Crystal record: Ag2Bi2O2SSe (P4mm)

The starting structure is a calculated one from the Open Quantum Materials Database.

The geometry is from HSE06+D3 (VASP, 520 eV cutoff) under symmetry constraints. Single-point runs followed with G0W0@r2SCAN (VASP).

Computing times, on virtual CPUs of a shared Intel Xeon server
Method | k-points | One run
HSE06+D3 (VASP) | 4×4×2 | not given
r2SCAN+D3(BJ) (VASP) | 6×6×3 | not given
r2SCAN (GPAW) | 6×6×3 | 9.6 min on 6 CPUs
TASK (VASP) | 6×6×3 | not given
revM11 (VASP) | 4×4×2 | not given
G0W0@r2SCAN (VASP) | 4×4×2 | not given
evGW0@r2SCAN (VASP) | 4×4×2 | not given
One run is the wall time to compute the 8-atom cell from scratch, at fixed geometry with those k-points, plus any analysis of its bands, orbitals and charges, which differs between methods. Semilocal runs correct the energies, forces and stresses of HSE06+D3 (VASP) for a coarse k-mesh, and a single run's time leaves them out.

The G0W0@r2SCAN k-mesh misses a band edge, which was reached by a step of 0.33 eV along the r2SCAN+D3(BJ) bands. Spin-orbit coupling is left out of the properties listed below, though the crystal holds Bi. HSE06+D3 (VASP): In tests on layered crystals, this functional mostly had a layer's own lattice within 1%, but put the layers 2 to 3% too far apart. The HSE06+D3 k-mesh is coarse, which can put its gap about 0.05 eV off.

The crystal is tetragonal (P4mm). Its primitive cell in extended XYZ format, in Å:
8
Lattice="3.9463 0 0 0 3.9463 0 0 0 9.2496" pbc="T T T"
O 1.973 0 4.498
O 0 1.973 4.498
S 1.973 1.973 1.769
Se 0 0 7.316
Ag 1.973 0 9.249
Ag 0 1.973 9.249
Bi 0 0 3.282
Bi 1.973 1.973 5.738

At 0 K, rev-vdW-DF2 in the program VASP finds no imaginary vibration at the zone centre, though the machine-learned potential SevenNet-l3i5+D3(BJ) finds a vibration that is very soft or unstable.

Property | Method and value
Band gap (eV) | HSE06+D3 gives 1.21, G0W0@r2SCAN gives 1.05
Volume per atom (Å³) | HSE06+D3 gives 18.01

In HSE06+D3 the gap is indirect. The self-consistent evGW0@r2SCAN in the program VASP gives a band gap of 1.07 eV. revM11 typically makes a semiconductor's gap 4.3 eV too wide. The hybrid revM11 in the program VASP disagrees on the band gap, giving 5.59 eV. All-electron LDA in the program FLEUR disagrees on the band gap, giving 0.27 eV.